Relaxed structures: Ta2W9Mo

Films of Ta2W9Mo with (10-10) faces were cut to different thicknesses. Each has the bulk's composition, and bare surfaces. Indices refer to the conventional cell of the ordered crystal (P-3m1). On the cubic axes of the simpler crystal in which Mo and Ta aren't told apart, (10-10) is of the type {211}. The in-plane lattice was held at the bulk's, and all atoms relaxed.

Ta2W9Mo (P-3m1), relaxed in r2SCAN+D3(BJ)-ATM:
{"group": "P-3m1", "cell": {"a": 4.489, "c": 11.038}, "sites": [["Mo", "1b", 0, 0, 0.5], ["Ta", "2d", "1/3", "2/3", 0.1681], ["W", "1a", 0, 0, 0], ["W", "2c", 0, 0, 0.2537], ["W", "2d", "1/3", "2/3", 0.4192], ["W", "2d", "1/3", "2/3", 0.6659], ["W", "2d", "1/3", "2/3", 0.9159]]}

The (10-10) surface of Ta2W9Mo (P-3m1), 3.9 Å film, relaxed in r2SCAN:
12
Lattice="4.4979 0 0 0 11.0604 0 0 0 15.5834" pbc="T T F"
Ta 0 1.743 6.543
W 0 4.523 6.682
W 0 7.312 6.686
W 0 10.031 6.708
W 2.249 0 7.792
W 2.249 2.774 7.803
Mo 2.249 5.53 7.792
W 2.249 8.286 7.78
W 0 1.03 8.875
W 0 3.748 8.897
W 0 6.537 8.901
Ta 0 9.317 9.04

The (10-10) surface of Ta2W9Mo (P-3m1), 3.9 Å film, relaxed in PBEsol:
12
Lattice="4.4744 0 0 0 11.0037 0 0 0 15.5834" pbc="T T F"
Ta 0 1.744 6.546
W 0 4.512 6.681
W 0 7.279 6.693
W 0 9.985 6.714
W 2.237 0 7.792
W 2.237 2.755 7.805
Mo 2.237 5.502 7.792
W 2.237 8.248 7.778
W 0 1.019 8.87
W 0 3.724 8.891
W 0 6.492 8.902
Ta 0 9.259 9.037

The (10-10) surface of Ta2W9Mo (P-3m1), 3.9 Å film, relaxed in r2SCAN+D3(BJ)-ATM:
12
Lattice="4.4891 0 0 0 11.0381 0 0 0 15.5834" pbc="T T F"
Ta 0 1.738 6.543
W 0 4.512 6.681
W 0 7.295 6.685
W 0 10.01 6.705
W 2.245 0 7.792
W 2.245 2.769 7.804
Mo 2.245 5.519 7.792
W 2.245 8.269 7.78
W 0 1.028 8.879
W 0 3.743 8.899
W 0 6.526 8.902
Ta 0 9.3 9.04

The (10-10) surface of Ta2W9Mo (P-3m1), 7.8 Å film, relaxed in r2SCAN:
24
Lattice="4.4979 0 0 0 11.0604 0 0 0 19.4584" pbc="T T F"
Ta 0 1.721 6.551
W 0 10.024 6.638
W 0 4.534 6.689
W 0 7.29 6.678
W 2.249 2.778 7.747
W 2.249 8.271 7.738
W 2.249 -0.001 7.768
Mo 2.249 5.521 7.768
W 0 0.944 9.071
W 0 3.691 9.071
W 0 6.453 9.082
Ta 0 9.224 9.088
Ta 2.249 1.836 10.371
W 2.249 4.607 10.377
W 2.249 7.369 10.387
W 2.249 10.116 10.388
W 0 0.001 11.691
W 0 2.789 11.721
Mo 0 5.539 11.691
W 0 8.282 11.712
W 2.249 1.036 12.821
W 2.249 3.771 12.78
W 2.249 6.527 12.769
Ta 2.249 9.34 12.907

The (10-10) surface of Ta2W9Mo (P-3m1), 7.8 Å film, relaxed in PBEsol:
24
Lattice="4.4744 0 0 0 11.0037 0 0 0 19.4584" pbc="T T F"
Ta 0 1.717 6.567
W 0 4.515 6.7
W 0 7.251 6.692
W 0 9.971 6.653
W 2.237 8.229 7.749
W 2.237 2.761 7.757
Mo 2.237 5.493 7.777
W 2.237 11 7.774
W 0 0.937 9.074
W 0 3.671 9.076
W 0 6.417 9.09
Ta 0 9.175 9.095
Ta 2.237 1.829 10.363
W 2.237 4.587 10.369
W 2.237 7.332 10.383
W 2.237 10.066 10.384
W 0 0.003 11.684
W 0 2.775 11.709
Mo 0 5.511 11.681
W 0 8.243 11.701
W 2.237 1.033 12.805
W 2.237 3.752 12.767
W 2.237 6.488 12.759
Ta 2.237 9.287 12.892

The (10-10) surface of Ta2W9Mo (P-3m1), 7.8 Å film, relaxed in r2SCAN+D3(BJ)-ATM:
24
Lattice="4.4891 0 0 0 11.0381 0 0 0 19.4584" pbc="T T F"
Ta 0 1.718 6.553
W 0 10.004 6.638
W 0 4.526 6.689
W 0 7.275 6.679
W 2.245 2.774 7.749
W 2.245 8.255 7.741
W 2.245 0 7.769
Mo 2.245 5.511 7.77
W 0 0.942 9.072
W 0 3.684 9.072
W 0 6.439 9.083
Ta 0 9.205 9.088
Ta 2.245 1.833 10.37
W 2.245 4.599 10.375
W 2.245 7.354 10.386
W 2.245 10.096 10.386
W 0 0 11.689
W 0 2.783 11.718
Mo 0 5.527 11.689
W 0 8.264 11.709
W 2.245 1.034 12.82
W 2.245 3.763 12.779
W 2.245 6.512 12.769
Ta 2.245 9.32 12.905

The (10-10) surface of Ta2W9Mo (P-3m1), 11.6 Å film, relaxed in r2SCAN:
36
Lattice="4.4979 0 0 0 11.0604 0 0 0 23.3334" pbc="T T F"
Ta 0 1.748 6.543
W 0 10.06 6.626
W 0 4.556 6.671
W 0 7.304 6.666
W 2.249 2.784 7.749
W 2.249 8.256 7.746
W 2.249 0 7.767
Mo 2.249 5.514 7.768
W 0 0.957 9.06
W 0 3.701 9.058
W 0 6.458 9.065
Ta 0 9.236 9.07
Ta 2.249 1.873 10.371
W 2.249 4.646 10.36
W 2.249 7.381 10.355
W 2.249 10.144 10.364
W 0 0 11.667
W 0 2.804 11.672
Mo 0 5.53 11.667
W 0 8.256 11.661
W 2.249 0.916 12.969
W 2.249 3.679 12.978
W 2.249 6.414 12.974
Ta 2.249 9.187 12.963
Ta 0 1.825 14.264
W 0 4.602 14.268
W 0 7.359 14.275
W 0 10.104 14.273
W 2.249 0 15.567
W 2.249 2.805 15.588
Mo 2.249 5.547 15.565
W 2.249 8.276 15.584
W 0 1.001 16.708
W 0 3.757 16.667
W 0 6.505 16.662
Ta 0 9.312 16.79

The (10-10) surface of Ta2W9Mo (P-3m1), 11.6 Å film, relaxed in PBEsol:
36
Lattice="4.4744 0 0 0 11.0037 0 0 0 23.3334" pbc="T T F"
Ta 0 1.746 6.567
W 0 4.539 6.692
W 0 7.268 6.688
W 0 10.007 6.65
W 2.237 0.001 7.781
W 2.237 2.77 7.767
Mo 2.237 5.489 7.785
W 2.237 8.217 7.764
W 0 0.95 9.072
W 0 3.683 9.073
W 0 6.424 9.083
Ta 0 9.186 9.086
Ta 2.237 1.863 10.376
W 2.237 4.623 10.367
W 2.237 7.342 10.364
W 2.237 10.094 10.371
W 0 0 11.667
W 0 2.787 11.67
Mo 0 5.502 11.667
W 0 8.217 11.664
W 2.237 0.91 12.962
W 2.237 3.661 12.969
W 2.237 6.381 12.966
Ta 2.237 9.141 12.957
Ta 0 1.818 14.247
W 0 4.579 14.251
W 0 7.321 14.261
W 0 10.054 14.261
Mo 2.237 5.515 15.548
W 2.237 2.786 15.57
W 2.237 8.234 15.566
W 2.237 11.002 15.553
W 0 3.736 16.646
W 0 6.464 16.641
W 0 0.997 16.683
Ta 0 9.258 16.766

The (10-10) surface of Ta2W9Mo (P-3m1), 11.6 Å film, relaxed in r2SCAN+D3(BJ)-ATM:
36
Lattice="4.4891 0 0 0 11.0381 0 0 0 23.3334" pbc="T T F"
Ta 0 1.745 6.548
W 0 10.039 6.63
W 0 4.547 6.676
W 0 7.289 6.671
W 2.245 0.001 7.772
W 2.245 2.78 7.756
Mo 2.245 5.504 7.775
W 2.245 8.24 7.752
W 0 0.954 9.065
W 0 3.693 9.064
W 0 6.445 9.071
Ta 0 9.216 9.075
Ta 2.245 1.869 10.374
W 2.245 4.637 10.363
W 2.245 7.366 10.359
W 2.245 10.123 10.367
W 0 0 11.667
W 0 2.798 11.672
Mo 0 5.519 11.667
W 0 8.24 11.662
W 2.245 0.915 12.966
W 2.245 3.673 12.974
W 2.245 6.401 12.97
Ta 2.245 9.169 12.96
Ta 0 1.822 14.259
W 0 4.593 14.262
W 0 7.345 14.27
W 0 10.084 14.268
W 2.245 -0.001 15.561
W 2.245 2.798 15.581
Mo 2.245 5.534 15.559
W 2.245 8.259 15.578
W 0 0.999 16.703
W 0 3.749 16.663
W 0 6.491 16.658
Ta 0 9.293 16.785
